Relaxed structures: Cu2ZnSiS4

A uniaxial stress strained Cu2ZnSiS4 along [001]. Positive strain is tensile. The atoms and the rest of the lattice relaxed, so that the only stress is the imposed one.

Cu2ZnSiS4 (Pmn21), relaxed in HSE06 (VASP):
{"group": "Pmn2_1", "cell": {"a": 7.348, "b": 6.474, "c": 6.147}, "sites": [["Cu", "4b", 0.2478, 0.8274, 0.9975], ["S", "2a", 0, 0.321, 0.6601], ["S", "2a", 0, 0.6394, 0.1237], ["S", "4b", 0.2352, 0.168, 0.1232], ["Si", "2a", 0, 0.3296, 0.0077], ["Zn", "2a", 0, 0.6502, 0.5073]]}

Cu2ZnSiS4 (Pmn21), -0.75% uniaxial strain along [001], relaxed in HSE06 (VASP):
{"group": "Pmn2_1", "cell": {"a": 7.357, "b": 6.483, "c": 6.106}, "sites": [["Cu", "4b", 0.2475, 0.8274, 0.9986], ["S", "2a", 0, 0.3211, 0.6584], ["S", "2a", 0, 0.6391, 0.1231], ["S", "4b", 0.2351, 0.1678, 0.1228], ["Si", "2a", 0, 0.3294, 0.0078], ["Zn", "2a", 0, 0.6507, 0.5082]]}

Cu2ZnSiS4 (Pmn21), -0.75% uniaxial strain along [001], relaxed in PBEsol (VASP):
{"group": "Pmn2_1", "cell": {"a": 7.29, "b": 6.371, "c": 6.033}, "sites": [["Cu", "4b", 0.2478, 0.8272, 0.9985], ["S", "2a", 0, 0.3184, 0.6522], ["S", "2a", 0, 0.6476, 0.1226], ["S", "4b", 0.2382, 0.1636, 0.1265], ["Si", "2a", 0, 0.3294, 0.0079], ["Zn", "2a", 0, 0.6527, 0.5076]]}

Cu2ZnSiS4 (Pmn21), -0.75% uniaxial strain along [001], relaxed in r2SCAN (VASP):
{"group": "Pmn2_1", "cell": {"a": 7.32, "b": 6.423, "c": 6.069}, "sites": [["Cu", "4b", 0.2474, 0.8274, 0.9982], ["S", "2a", 0, 0.3195, 0.6552], ["S", "2a", 0, 0.6433, 0.1229], ["S", "4b", 0.2369, 0.1655, 0.125], ["Si", "2a", 0, 0.3291, 0.0077], ["Zn", "2a", 0, 0.6517, 0.5079]]}

Cu2ZnSiS4 (Pmn21), +0.75% uniaxial strain along [001], relaxed in HSE06 (VASP):
{"group": "Pmn2_1", "cell": {"a": 7.332, "b": 6.459, "c": 6.198}, "sites": [["Cu", "4b", 0.2482, 0.8274, 0.9961], ["S", "2a", 0, 0.3208, 0.6623], ["S", "2a", 0, 0.6398, 0.1244], ["S", "4b", 0.2355, 0.1681, 0.1237], ["Si", "2a", 0, 0.3298, 0.0077], ["Zn", "2a", 0, 0.6495, 0.5063]]}

Cu2ZnSiS4 (Pmn21), +0.75% uniaxial strain along [001], relaxed in PBEsol (VASP):
{"group": "Pmn2_1", "cell": {"a": 7.262, "b": 6.346, "c": 6.124}, "sites": [["Cu", "4b", 0.2484, 0.8273, 0.9959], ["S", "2a", 0, 0.3179, 0.6558], ["S", "2a", 0, 0.6484, 0.1238], ["S", "4b", 0.2386, 0.1639, 0.1279], ["Si", "2a", 0, 0.3298, 0.0076], ["Zn", "2a", 0, 0.6514, 0.5053]]}

Cu2ZnSiS4 (Pmn21), +1.5% uniaxial strain along [001], relaxed in HSE06 (VASP):
{"group": "Pmn2_1", "cell": {"a": 7.319, "b": 6.445, "c": 6.244}, "sites": [["Cu", "4b", 0.2485, 0.8274, 0.9948], ["S", "2a", 0, 0.3207, 0.6642], ["S", "2a", 0, 0.6402, 0.125], ["S", "4b", 0.2356, 0.1682, 0.1241], ["Si", "2a", 0, 0.33, 0.0076], ["Zn", "2a", 0, 0.6489, 0.5055]]}

Cu2ZnSiS4 (Pmn21), +1.5% uniaxial strain along [001], relaxed in PBEsol (VASP):
{"group": "Pmn2_1", "cell": {"a": 7.248, "b": 6.333, "c": 6.17}, "sites": [["Cu", "4b", 0.2487, 0.8273, 0.9947], ["S", "2a", 0, 0.3177, 0.6576], ["S", "2a", 0, 0.6488, 0.1244], ["S", "4b", 0.2388, 0.164, 0.1285], ["Si", "2a", 0, 0.33, 0.0075], ["Zn", "2a", 0, 0.6508, 0.5043]]}

Cu2ZnSiS4 (Pmn21), +1.5% uniaxial strain along [001], other dimensions held, relaxed in HSE06 (VASP):
{"group": "Pmn2_1", "cell": {"a": 7.354, "b": 6.481, "c": 6.244}, "sites": [["Cu", "4b", 0.2485, 0.8274, 0.9957], ["S", "2a", 0, 0.3213, 0.6636], ["S", "2a", 0, 0.6394, 0.1246], ["S", "4b", 0.2352, 0.1687, 0.1236], ["Si", "2a", 0, 0.3301, 0.0076], ["Zn", "2a", 0, 0.6491, 0.5059]]}

Cu2ZnSiS4 (Pmn21), +1.5% uniaxial strain along [001], other dimensions held, relaxed in PBEsol (VASP):
{"group": "Pmn2_1", "cell": {"a": 7.276, "b": 6.358, "c": 6.17}, "sites": [["Cu", "4b", 0.2486, 0.8275, 0.9954], ["S", "2a", 0, 0.3178, 0.657], ["S", "2a", 0, 0.6483, 0.1239], ["S", "4b", 0.2384, 0.1643, 0.1281], ["Si", "2a", 0, 0.33, 0.0075], ["Zn", "2a", 0, 0.6509, 0.5047]]}

Cu2ZnSiS4 (Pmn21), +1.5% uniaxial strain along [001], other dimensions held, relaxed in r2SCAN (VASP):
{"group": "Pmn2_1", "cell": {"a": 7.307, "b": 6.41, "c": 6.207}, "sites": [["Cu", "4b", 0.2484, 0.8276, 0.9951], ["S", "2a", 0, 0.3192, 0.6604], ["S", "2a", 0, 0.6441, 0.1242], ["S", "4b", 0.2371, 0.1663, 0.1264], ["Si", "2a", 0, 0.3298, 0.0075], ["Zn", "2a", 0, 0.6499, 0.5051]]}
